Relaxed structures: Nb6AlGaC2

Biaxial strain was applied to Nb6AlGaC2 in the (010) plane. Positive strain is tensile. Indices refer to the conventional cell of the ordered crystal (Amm2). The atoms and the rest of the lattice relaxed, so that the only stress is the imposed one.

Nb6AlGaC2 (Amm2), +1% biaxial strain in the (010) plane, relaxed in r2SCAN (VASP):
{"group": "Amm2", "cell": {"a": 8.552, "b": 3.229, "c": 10.918}, "sites": [["Al", "2b", 0.5, 0, 0.7448], ["C", "4c", 0.249, 0, 0.0004], ["Ga", "2a", 0, 0, 0.2562], ["Nb", "2a", 0, 0, 0.9515], ["Nb", "2b", 0.5, 0, 0.0457], ["Nb", "4c", 0.2018, 0, 0.6321], ["Nb", "4c", 0.2964, 0, 0.3684]]}

Nb6AlGaC2 (Amm2), +1% biaxial strain in the (010) plane, relaxed in PBEsol (VASP):
{"group": "Amm2", "cell": {"a": 8.515, "b": 3.205, "c": 10.849}, "sites": [["Al", "2b", 0.5, 0, 0.7456], ["C", "4c", 0.2491, 0, 0.0004], ["Ga", "2a", 0, 0, 0.2555], ["Nb", "2a", 0, 0, 0.9523], ["Nb", "2b", 0.5, 0, 0.0446], ["Nb", "4c", 0.2024, 0, 0.6313], ["Nb", "4c", 0.2947, 0, 0.3692]]}

Nb6AlGaC2 (Amm2), +2% biaxial strain in the (010) plane, relaxed in r2SCAN (VASP):
{"group": "Amm2", "cell": {"a": 8.637, "b": 3.196, "c": 11.026}, "sites": [["Al", "2b", 0.5, 0, 0.7445], ["C", "4c", 0.249, 0, 0.0004], ["Ga", "2a", 0, 0, 0.2564], ["Nb", "2a", 0, 0, 0.9529], ["Nb", "2b", 0.5, 0, 0.0444], ["Nb", "4c", 0.2035, 0, 0.6321], ["Nb", "4c", 0.2946, 0, 0.3683]]}

Nb6AlGaC2 (Amm2), +2% biaxial strain in the (010) plane, relaxed in PBEsol (VASP):
{"group": "Amm2", "cell": {"a": 8.599, "b": 3.172, "c": 10.956}, "sites": [["Al", "2b", 0.5, 0, 0.7452], ["C", "4c", 0.2491, 0, 0.0005], ["Ga", "2a", 0, 0, 0.256], ["Nb", "2a", 0, 0, 0.9542], ["Nb", "2b", 0.5, 0, 0.0429], ["Nb", "4c", 0.2041, 0, 0.6313], ["Nb", "4c", 0.293, 0, 0.3692]]}

Nb6AlGaC2 (Amm2), +3% biaxial strain in the (010) plane, relaxed in r2SCAN (VASP):
{"group": "Amm2", "cell": {"a": 8.721, "b": 3.164, "c": 11.134}, "sites": [["Al", "2b", 0.5, 0, 0.7443], ["C", "4c", 0.2491, 0, 0.0005], ["Ga", "2a", 0, 0, 0.2566], ["Nb", "2a", 0, 0, 0.9547], ["Nb", "2b", 0.5, 0, 0.0427], ["Nb", "4c", 0.2053, 0, 0.6319], ["Nb", "4c", 0.2928, 0, 0.3685]]}

Nb6AlGaC2 (Amm2), +3% biaxial strain in the (010) plane, relaxed in PBEsol (VASP):
{"group": "Amm2", "cell": {"a": 8.683, "b": 3.138, "c": 11.064}, "sites": [["Al", "2b", 0.5, 0, 0.7448], ["C", "4c", 0.2492, 0, 0.0005], ["Ga", "2a", 0, 0, 0.2562], ["Nb", "2a", 0, 0, 0.9563], ["Nb", "2b", 0.5, 0, 0.0409], ["Nb", "4c", 0.206, 0, 0.6312], ["Nb", "4c", 0.2911, 0, 0.3692]]}

Nb6AlGaC2 (Amm2), +3% biaxial strain in the (010) plane, other dimensions held, relaxed in r2SCAN (VASP):
{"group": "Amm2", "cell": {"a": 8.721, "b": 3.264, "c": 11.134}, "sites": [["Al", "2b", 0.5, 0, 0.7446], ["C", "4c", 0.2489, 0, 0.0005], ["Ga", "2a", 0, 0, 0.2566], ["Nb", "2a", 0, 0, 0.953], ["Nb", "2b", 0.5, 0, 0.0437], ["Nb", "4c", 0.2031, 0, 0.6301], ["Nb", "4c", 0.2948, 0, 0.3704]]}

Nb6AlGaC2 (Amm2), +3% biaxial strain in the (010) plane, other dimensions held, relaxed in PBEsol (VASP):
{"group": "Amm2", "cell": {"a": 8.683, "b": 3.238, "c": 11.064}, "sites": [["Al", "2b", 0.5, 0, 0.7453], ["C", "4c", 0.249, 0, 0.0005], ["Ga", "2a", 0, 0, 0.256], ["Nb", "2a", 0, 0, 0.9544], ["Nb", "2b", 0.5, 0, 0.0421], ["Nb", "4c", 0.2036, 0, 0.6292], ["Nb", "4c", 0.2931, 0, 0.3714]]}
